Relaxed structures: RuB2

Films of RuB2 with (100) faces were cut to different thicknesses. Each has the bulk's composition, and bare surfaces. The in-plane lattice was held at the bulk's, and all atoms relaxed.

The (100) surface of RuB2 (Pmmn), 4.3 Å film, relaxed in PBEsol (GPAW):
9
Lattice="4.6264 0 0 0 4.0241 0 0 0 15.8506" pbc="T T F"
B 0.854 1.462 6.583
B 3.773 1.462 6.583
Ru 0 3.419 6.633
Ru 2.313 0.575 7.925
B 1.429 2.572 7.925
B 3.197 2.572 7.925
Ru 0 3.419 9.218
B 0.854 1.462 9.268
B 3.773 1.462 9.268

The (100) surface of RuB2 (Pmmn), 7.1 Å film, relaxed in PBEsol (GPAW):
15
Lattice="4.6264 0 0 0 4.0241 0 0 0 18.7012" pbc="T T F"
B 0.856 1.459 6.573
B 3.771 1.459 6.573
Ru 0 3.427 6.673
Ru 2.313 0.578 7.844
B 1.414 2.563 7.902
B 3.213 2.563 7.902
B 0.911 1.475 9.351
B 3.716 1.475 9.351
Ru 0 3.428 9.351
B 1.414 2.563 10.799
B 3.213 2.563 10.799
Ru 2.313 0.578 10.857
Ru 0 3.427 12.028
B 0.856 1.459 12.128
B 3.771 1.459 12.128
